Orthorhombic Pt2FeSi from first principles

This crystal was built from Pt2NiGe (Fmmm) by replacing Ge by Si, then replacing Ni by Fe.

The geometry is from r2SCAN (VASP, 500 eV cutoff) under symmetry constraints. Values from PBEsol (VASP) and the machine-learned potential PET-OMat-S follow a separate relaxation.

Computing times, on virtual CPUs of a shared Intel Xeon server
Method | k-points | One run
r2SCAN (VASP) | 9×9×9 | not given
PBEsol (VASP) | 9×9×9 | not given
v2-sregTM (VASP) | 9×9×9 | not given
PET-OMat-S | n/a | under 1 s on 1 CPU
PBEsol+DMFT (w2dynamics) | 8×8×8 | 6.4 min on 8 CPUs
One run is the wall time to compute the 8-atom cell from scratch, at fixed geometry with those k-points, plus any analysis of its bands, orbitals and charges, which differs between methods. DMFT's k-points and times are for primitive cells, which can have fewer atoms, and one run covers its bands and all the iterations of its loop.

r2SCAN tends to overstate a metal's moments. The density of states is a broadened average over interpolated bands, and can be 20% or more from the value at the Fermi level itself. Bulk Pt2FeSi was computed with parallel spins. At its relaxed geometry under PBEsol, the lower of two antiparallel starts ends about 20 meV per magnetic atom higher, and no other order was tried. That test may not hold for r2SCAN, which finds much larger moments.

Formation energy (eV/atom): r2SCAN gives −0.456, PBEsol gives −0.489, PET-OMat-S gives −0.444
Spin moment per atom (μB): r2SCAN gives 0.71, PBEsol gives 0.60
Volume per atom (Å³): r2SCAN gives 13.85, PBEsol gives 13.44, PET-OMat-S gives 13.98
Bulk modulus (GPa): PET-OMat-S gives 174
Density of states at E_F (states/eV per atom): r2SCAN gives 0.38, PBEsol gives 0.49

It has no band gap in r2SCAN, and the states at the Fermi level are mainly Fe d and Pt d. Dynamical mean-field theory (PBEsol+DMFT in w2dynamics; U = 6.6 eV and J = 0.82 eV on Fe d) describes the paramagnet at 600 K. Such results depend on U and J. The paramagnet is a bad metal, in which d electrons of Fe scatter too strongly to form quasiparticles, so it has no mass enhancement. It has unscreened d moments of up to 2.0 μB.

At 0 K, PET-OMat-S finds no imaginary vibration in a supercell of 64 atoms.

Orthorhombic, Fmmm (No. 69), with a = 7.221 Å, b = 7.508 Å, c = 8.176 Å
Fe 8g (0.334, 0, 0)
Si 8i (0, 0, 0.242)
Pt 8f (1/4, 1/4, 1/4), 8h (0, 0.187, 0)